Relaxed structures: SnSiC2

Films of SnSiC2 with (11-20) faces were cut to different thicknesses. Each has the bulk's composition, and bare surfaces. Indices refer to the conventional cell of the ordered crystal (R3m). The in-plane lattice was held at the bulk's, and all atoms relaxed.

The (11-20) surface of SnSiC2 (R3m), 5.0 Å film, relaxed in PBE (GPAW):
12
Lattice="5.8309 0 0 -1.9232 5.4721 0 0 0 16.3488" pbc="T T F"
C -0.803 2.865 6.328
Sn 4.864 0.702 6.361
Si 0.775 3.485 6.884
C 1.126 5.235 7.375
C 0.085 0.09 8.174
Si 1.734 0.775 8.174
C 1.87 2.6 8.174
Sn 3.943 3.424 8.174
C 1.126 5.235 8.973
Si 0.775 3.485 9.465
Sn 4.864 0.702 9.987
C -0.803 2.865 10.021

The (11-20) surface of SnSiC2 (R3m), 6.7 Å film, relaxed in PBE (GPAW):
16
Lattice="5.8309 0 0 -1.9232 5.4721 0 0 0 18.0232" pbc="T T F"
C -0.783 2.846 6.277
Sn 4.793 0.77 6.556
C 0.983 5.328 6.766
Si 0.792 3.524 6.892
Si 1.95 0.648 8.146
Sn 3.903 3.391 8.063
C 0.185 0.035 8.154
C 1.853 2.61 8.157
C -0.776 2.771 9.869
Si 0.988 3.384 9.877
C 0.892 5.346 9.866
Sn 4.864 0.655 9.96
Si 1.754 0.788 11.132
C 1.944 2.592 11.258
Sn 3.832 3.506 11.468
C 0.179 0.11 11.746

The (11-20) surface of SnSiC2 (R3m), 8.4 Å film, relaxed in PBE (GPAW):
20
Lattice="5.8309 0 0 -1.9232 5.4721 0 0 0 19.6976" pbc="T T F"
C -0.769 2.858 6.249
Sn 4.785 0.786 6.525
C 0.991 5.34 6.775
Si 0.786 3.541 6.904
C 0.194 0.034 8.109
Sn 3.914 3.391 8.064
Si 1.96 0.637 8.191
C 1.844 2.617 8.213
Sn 4.86 0.638 9.849
C -0.823 2.773 9.849
Si 0.95 3.398 9.849
C 0.837 5.4 9.849
Si 1.96 0.637 11.507
C 1.844 2.617 11.485
C 0.194 0.034 11.589
Sn 3.914 3.391 11.634
Si 0.786 3.541 12.794
C 0.991 5.34 12.923
Sn 4.785 0.786 13.173
C -0.769 2.858 13.449

The (11-20) surface of SnSiC2 (R3m), 10.0 Å film, relaxed in PBE (GPAW):
24
Lattice="5.8309 0 0 -1.9232 5.4721 0 0 0 21.3719" pbc="T T F"
C -0.763 2.867 6.249
Sn 4.794 0.796 6.528
C 1.007 5.341 6.827
Si 0.79 3.539 6.924
Sn 3.9 3.404 8.038
C 0.196 0.039 8.106
Si 1.957 0.645 8.217
C 1.844 2.62 8.224
Sn 4.859 0.65 9.841
C -0.822 2.777 9.805
Si 0.948 3.392 9.88
C 0.844 5.395 9.899
Si 1.91 0.656 11.492
C 1.806 2.659 11.473
Sn 3.898 3.386 11.531
C 0.14 0.041 11.567
C 0.882 5.356 13.148
Si 0.996 3.381 13.155
Sn 4.861 0.668 13.334
C -0.766 2.775 13.266
Si 1.752 0.803 14.448
C 1.968 2.605 14.545
Sn 3.832 3.532 14.844
C 0.199 0.131 15.123
